Relaxed structures: Ag2CuIn

Hydrostatic pressure was applied to Ag2CuIn. The atoms and the lattice relaxed at each pressure.

Ag2CuIn (P3m1), unstable to distortion according to a learned potential, relaxed in r2SCAN (VASP):
{"group": "P3m1", "cell": {"a": 2.984, "c": 27.703}, "sites": [["Ag", "1a", 0, 0, 0.019], ["Ag", "1a", 0, 0, 0.1663], ["Ag", "1a", 0, 0, 0.4703], ["Ag", "1a", 0, 0, 0.8524], ["Ag", "1b", "1/3", "2/3", 0.7692], ["Ag", "1c", "2/3", "1/3", 0.9354], ["Cu", "1b", "1/3", "2/3", 0.0924], ["Cu", "1b", "1/3", "2/3", 0.3959], ["Cu", "1c", "2/3", "1/3", 0.2406], ["In", "1a", 0, 0, 0.3182], ["In", "1a", 0, 0, 0.677], ["In", "1c", "2/3", "1/3", 0.5632]]}

Ag2CuIn (P3m1), at 2 GPa, relaxed in r2SCAN (VASP):
{"group": "P3m1", "cell": {"a": 2.961, "c": 27.488}, "sites": [["Ag", "1a", 0, 0, 0.0186], ["Ag", "1a", 0, 0, 0.1665], ["Ag", "1a", 0, 0, 0.4716], ["Ag", "1a", 0, 0, 0.8514], ["Ag", "1b", "1/3", "2/3", 0.7679], ["Ag", "1c", "2/3", "1/3", 0.9347], ["Cu", "1b", "1/3", "2/3", 0.0923], ["Cu", "1b", "1/3", "2/3", 0.3969], ["Cu", "1c", "2/3", "1/3", 0.2412], ["In", "1a", 0, 0, 0.319], ["In", "1a", 0, 0, 0.6761], ["In", "1c", "2/3", "1/3", 0.564]]}

Ag2CuIn (P3m1), at 2 GPa, relaxed in PBEsol (GPAW):
{"group": "P3m1", "cell": {"a": 2.926, "c": 27.227}, "sites": [["Ag", "1a", 0, 0, 0.0172], ["Ag", "1a", 0, 0, 0.1662], ["Ag", "1a", 0, 0, 0.4736], ["Ag", "1a", 0, 0, 0.8504], ["Ag", "1b", "1/3", "2/3", 0.767], ["Ag", "1c", "2/3", "1/3", 0.9336], ["Cu", "1b", "1/3", "2/3", 0.0915], ["Cu", "1b", "1/3", "2/3", 0.3981], ["Cu", "1c", "2/3", "1/3", 0.2414], ["In", "1a", 0, 0, 0.3198], ["In", "1a", 0, 0, 0.6759], ["In", "1c", "2/3", "1/3", 0.5653]]}

Ag2CuIn (P3m1), at 4 GPa, relaxed in r2SCAN (VASP):
{"group": "P3m1", "cell": {"a": 2.94, "c": 27.307}, "sites": [["Ag", "1a", 0, 0, 0.0182], ["Ag", "1a", 0, 0, 0.1666], ["Ag", "1a", 0, 0, 0.4726], ["Ag", "1a", 0, 0, 0.8506], ["Ag", "1b", "1/3", "2/3", 0.767], ["Ag", "1c", "2/3", "1/3", 0.9342], ["Cu", "1b", "1/3", "2/3", 0.0922], ["Cu", "1b", "1/3", "2/3", 0.3975], ["Cu", "1c", "2/3", "1/3", 0.2415], ["In", "1a", 0, 0, 0.3195], ["In", "1a", 0, 0, 0.6754], ["In", "1c", "2/3", "1/3", 0.5647]]}

Ag2CuIn (P3m1), at 4 GPa, relaxed in PBEsol (GPAW):
{"group": "P3m1", "cell": {"a": 2.907, "c": 27.077}, "sites": [["Ag", "1a", 0, 0, 0.0169], ["Ag", "1a", 0, 0, 0.1664], ["Ag", "1a", 0, 0, 0.4744], ["Ag", "1a", 0, 0, 0.8496], ["Ag", "1b", "1/3", "2/3", 0.7661], ["Ag", "1c", "2/3", "1/3", 0.9331], ["Cu", "1b", "1/3", "2/3", 0.0914], ["Cu", "1b", "1/3", "2/3", 0.3988], ["Cu", "1c", "2/3", "1/3", 0.2418], ["In", "1a", 0, 0, 0.3204], ["In", "1a", 0, 0, 0.6752], ["In", "1c", "2/3", "1/3", 0.5658]]}

Ag2CuIn (P3m1), at 6 GPa, relaxed in r2SCAN (VASP):
{"group": "P3m1", "cell": {"a": 2.922, "c": 27.144}, "sites": [["Ag", "1a", 0, 0, 0.0178], ["Ag", "1a", 0, 0, 0.1666], ["Ag", "1a", 0, 0, 0.4735], ["Ag", "1a", 0, 0, 0.8499], ["Ag", "1b", "1/3", "2/3", 0.7661], ["Ag", "1c", "2/3", "1/3", 0.9337], ["Cu", "1b", "1/3", "2/3", 0.092], ["Cu", "1b", "1/3", "2/3", 0.3983], ["Cu", "1c", "2/3", "1/3", 0.2418], ["In", "1a", 0, 0, 0.32], ["In", "1a", 0, 0, 0.6749], ["In", "1c", "2/3", "1/3", 0.5654]]}

Ag2CuIn (P3m1), at 6 GPa, relaxed in PBEsol (GPAW):
{"group": "P3m1", "cell": {"a": 2.89, "c": 26.951}, "sites": [["Ag", "1a", 0, 0, 0.0167], ["Ag", "1a", 0, 0, 0.1665], ["Ag", "1a", 0, 0, 0.475], ["Ag", "1a", 0, 0, 0.8492], ["Ag", "1b", "1/3", "2/3", 0.7655], ["Ag", "1c", "2/3", "1/3", 0.9328], ["Cu", "1b", "1/3", "2/3", 0.0914], ["Cu", "1b", "1/3", "2/3", 0.3992], ["Cu", "1c", "2/3", "1/3", 0.242], ["In", "1a", 0, 0, 0.3206], ["In", "1a", 0, 0, 0.6749], ["In", "1c", "2/3", "1/3", 0.5662]]}
